Relaxed structures from a DFT study of InGaZnO4 (R3m) with Mg on 6.25% of the Zn sites (7.7×10²⁰ cm⁻³); crystal with Ga and Zn in separate layers, periodic array of neutral dopants, at the undoped r2SCAN lattice

They can include metastable forms, forms that only their symmetry keeps from distorting, and reference structures, such as a clean host or a free molecule. Many lattices were held, and may come from another functional.

A doped cell (16 Ga, 16 In, 1 Mg, 64 O and 15 Zn atoms), relaxed in r2SCAN on the undoped crystal's lattice:
112
Lattice="-6.6213 3.8228 8.5883 6.6213 3.8228 8.5883 0 7.6456 -8.5883" pbc="T T T"
O 0 7.643 -6.083
O 0 3.829 -4.102
O -1.65 6.687 -4.102
O 1.65 6.687 -4.102
O 0 9.549 -4.107
O -3.313 9.557 -4.109
O 3.313 9.557 -4.109
In 0 7.636 -3.018
O -1.659 8.605 -1.98
O 1.659 8.605 -1.98
O 0 5.734 -1.93
Zn -1.656 8.61 -0.011
Zn 1.656 8.61 -0.011
Mg 0 5.734 0.064
O -1.668 4.771 0.546
O 1.668 4.771 0.546
O 0 7.661 0.546
O 0 1.914 0.555
O -3.309 7.644 0.555
O 3.309 7.644 0.555
O -4.964 10.514 0.553
O -1.657 10.518 0.555
O 1.657 10.518 0.555
O 4.964 10.514 0.553
O 0 5.734 2.414
Ga 0 1.908 2.526
O -1.657 2.862 2.514
O 1.657 2.862 2.514
Ga -1.664 4.774 2.517
Ga 1.664 4.774 2.517
O -3.315 5.736 2.514
O 3.315 5.736 2.514
Ga -3.314 7.647 2.526
Ga 3.314 7.647 2.526
Ga 0 7.655 2.517
O -4.968 8.603 2.505
O -1.659 8.605 2.514
O 1.659 8.605 2.514
O 4.968 8.603 2.505
Ga -4.968 10.512 2.529
Ga -1.657 10.516 2.525
Ga 1.657 10.516 2.525
Ga 4.968 10.512 2.529
O -3.314 11.467 2.516
O 0 11.469 2.508
O 3.314 11.467 2.516
O -4.967 4.776 4.479
O -1.643 4.786 4.467
O 1.643 4.786 4.467
O 4.967 4.776 4.479
O -3.318 7.65 4.481
O 0 7.631 4.467
O 3.318 7.65 4.481
O -1.654 10.515 4.479
O 1.654 10.515 4.479
O 0 13.38 4.479
In -1.654 2.867 5.54
In 1.654 2.867 5.54
In -3.31 5.736 5.54
In 3.31 5.736 5.54
In -1.656 8.6 5.54
In 1.656 8.6 5.54
In -3.311 11.468 5.549
In 3.311 11.468 5.549
In 0 5.734 5.56
In -4.974 8.606 5.57
In 4.974 8.606 5.57
In 0 11.469 5.551
O -3.305 3.826 6.601
O 0 3.82 6.606
O 3.305 3.826 6.601
O -4.965 6.685 6.608
O -1.657 6.691 6.606
O 1.657 6.691 6.606
O 4.965 6.685 6.608
O -3.306 9.558 6.608
O 0 9.551 6.601
O 3.306 9.558 6.608
O -1.655 12.424 6.609
O 1.655 12.424 6.609
Zn -3.312 3.822 8.572
Zn 0 3.823 8.577
Zn 3.312 3.822 8.572
Zn -4.958 6.685 8.578
Zn -1.655 6.69 8.577
Zn 1.655 6.69 8.577
Zn 4.958 6.685 8.578
Zn -3.303 9.553 8.578
Zn 0 9.559 8.571
Zn 3.303 9.553 8.578
Zn -1.656 12.424 8.58
Zn 1.656 12.424 8.58
O -3.307 5.73 9.143
O 0 5.734 9.139
O 3.307 5.73 9.143
O -1.649 8.6 9.143
O 1.649 8.6 9.143
O 0 11.467 9.141
Ga -3.309 5.732 11.113
Ga 0 5.734 11.113
Ga 3.309 5.732 11.113
O -1.655 6.69 11.096
O 1.655 6.69 11.096
Ga -1.652 8.601 11.113
Ga 1.652 8.601 11.113
O 0 9.561 11.104
Ga 0 11.47 11.117
In -1.655 6.69 14.139
In 1.655 6.69 14.139
In 0 9.557 14.137
O 0 7.645 15.198
Zn 0 7.646 17.168
